Relaxed structures: RuPd2NiGe2

Films of RuPd2NiGe2 with (100) faces were cut to different thicknesses. Each has the bulk's composition, and bare surfaces. The in-plane lattice was held at the bulk's, and all atoms relaxed.

The (100) surface of RuPd2NiGe2 (P4/nmm), 3.6 Å film, relaxed in PBEsol (GPAW):
12
Lattice="3.6452 0 0 0 12.7898 0 0 0 14.8226" pbc="T T F"
Ge 1.823 8.126 6.263
Ge 1.823 1.569 6.464
Ni 0 0.014 6.591
Ru 0 6.35 6.613
Pd 1.823 10.586 6.806
Pd 1.823 4.068 6.92
Pd 0 8.722 7.903
Pd 0 2.204 8.016
Ru 1.823 6.44 8.21
Ni 1.823 12.776 8.232
Ge 0 11.22 8.358
Ge 0 4.664 8.56

The (100) surface of RuPd2NiGe2 (P4/nmm), 5.5 Å film, relaxed in PBEsol (GPAW):
18
Lattice="3.6452 0 0 0 12.7898 0 0 0 16.6453" pbc="T T F"
Ge 1.823 8.086 6.398
Ge 1.823 1.537 6.51
Ru 0 6.416 6.464
Ni 0 0.065 6.652
Pd 1.823 3.976 6.803
Pd 1.823 10.513 6.802
Ni 1.823 0.013 8.323
Pd 0 2.234 8.323
Ge 0 4.735 8.323
Ru 1.823 6.46 8.323
Pd 0 8.655 8.323
Ge 0 11.204 8.323
Pd 1.823 3.976 9.842
Pd 1.823 10.513 9.843
Ni 0 0.065 9.993
Ge 1.823 1.537 10.135
Ru 0 6.416 10.181
Ge 1.823 8.086 10.247

The (100) surface of RuPd2NiGe2 (P4/nmm), 7.3 Å film, relaxed in PBEsol (GPAW):
24
Lattice="3.6452 0 0 0 12.7898 0 0 0 18.4679" pbc="T T F"
Ge 1.823 8.124 6.273
Ru 0 6.416 6.413
Ge 1.823 1.53 6.542
Ni 0 0.049 6.666
Pd 1.823 10.551 6.826
Pd 1.823 3.977 6.9
Ru 1.823 6.5 8.171
Pd 0 8.691 8.185
Pd 0 2.248 8.344
Ge 0 11.205 8.344
Ni 1.823 0.013 8.374
Ge 0 4.764 8.385
Ge 1.823 1.584 10.124
Ge 1.823 8.026 10.083
Pd 1.823 10.542 10.124
Ni 0 12.776 10.094
Pd 1.823 4.099 10.283
Ru 0 6.29 10.297
Pd 0 2.239 11.642
Pd 0 8.813 11.568
Ni 1.823 12.741 11.802
Ge 0 11.26 11.926
Ru 1.823 6.374 12.055
Ge 0 4.666 12.195
